Ga3Al4N7 (R3m)

Ga3Al4N7 was modelled from Ga3Al4As7 (R3m; itself made from AlAs by substitution) by replacing As by N.

Our DFT code relaxed the cell in r2SCAN, with our DFT code's soft PAW datasets, plane waves to 500 eV, Gaussian smearing of 0.02 eV. That geometry also served for the hybrid HSE06 (our DFT code).

Computing times, on virtual CPUs of a shared AMD EPYC server
Method | k-points | One run
r2SCAN (our DFT code) | 8×8×8 | 2.2 min on 1 CPU
OFR2 (VASP) | 8×8×8 | not given
HSE06 (our DFT code) | 5×5×5 | 58 s on 2 CPUs
HISS+SOC (our DFT code) | 5×5×5 | 2.6 min on 8 CPUs
One run is the wall time to compute the 14-atom cell from scratch, at fixed geometry with those k-points, plus any analysis of its bands, orbitals and charges, which differs between methods.

For the thermal conductivity, force constants were fitted to randomly displaced supercells, with k-meshes of their own, for the phonons' Boltzmann equation with three-phonon, four-phonon and isotope scattering. The crystal is perfect, ordered and at its 0 K volume, and conduction and scattering by electrons are left out. With r2SCAN or PBEsol, half of about 90 measured crystals came within a fifth and nine in ten within a factor of 2, not counting the softest and most anharmonic, for which no value is given. A random alloy can conduct several times less than an ordered one, and tens of times less if its masses differ widely. A learned potential lacks long-range dipole forces, and is typically 10 to 25% from DFT.

data_Ga3Al4N7
_symmetry_space_group_name_H-M 'R3m'
_symmetry_Int_Tables_number 160
_cell_length_a 3.129
_cell_length_b 3.129
_cell_length_c 53.667
_cell_angle_alpha 90
_cell_angle_beta 90
_cell_angle_gamma 120
loop_
_atom_site_label
_atom_site_fract_x
_atom_site_fract_y
_atom_site_fract_z
Al1 0 0 0.9991
Al2 0 0 0.1433
Al3 0 0 0.5721
Al4 0 0 0.2855
Ga1 0 0 0.7134
Ga2 0 0 0.4289
Ga3 0 0 0.8576
N1 0 0 0.6769
N2 0 0 0.3927
N3 0 0 0.1082
N4 0 0 0.8211
N5 0 0 0.5371
N6 0 0 0.2503
N7 0 0 0.9638

Property | Method and value
Band gap (eV) | r2SCAN gives 3.15, HSE06 gives 3.96
Formation energy (eV/atom) | r2SCAN gives −1.192
Volume per atom (Å³) | r2SCAN gives 10.83
Mean lattice thermal conductivity at 300 K (W/(m K)) | r2SCAN gives 115.1

In r2SCAN the gap is direct; the valence edge is mainly N p; the conduction edge is mainly N s and Ga s.

At 0 K, r2SCAN finds no imaginary vibration at the zone centre.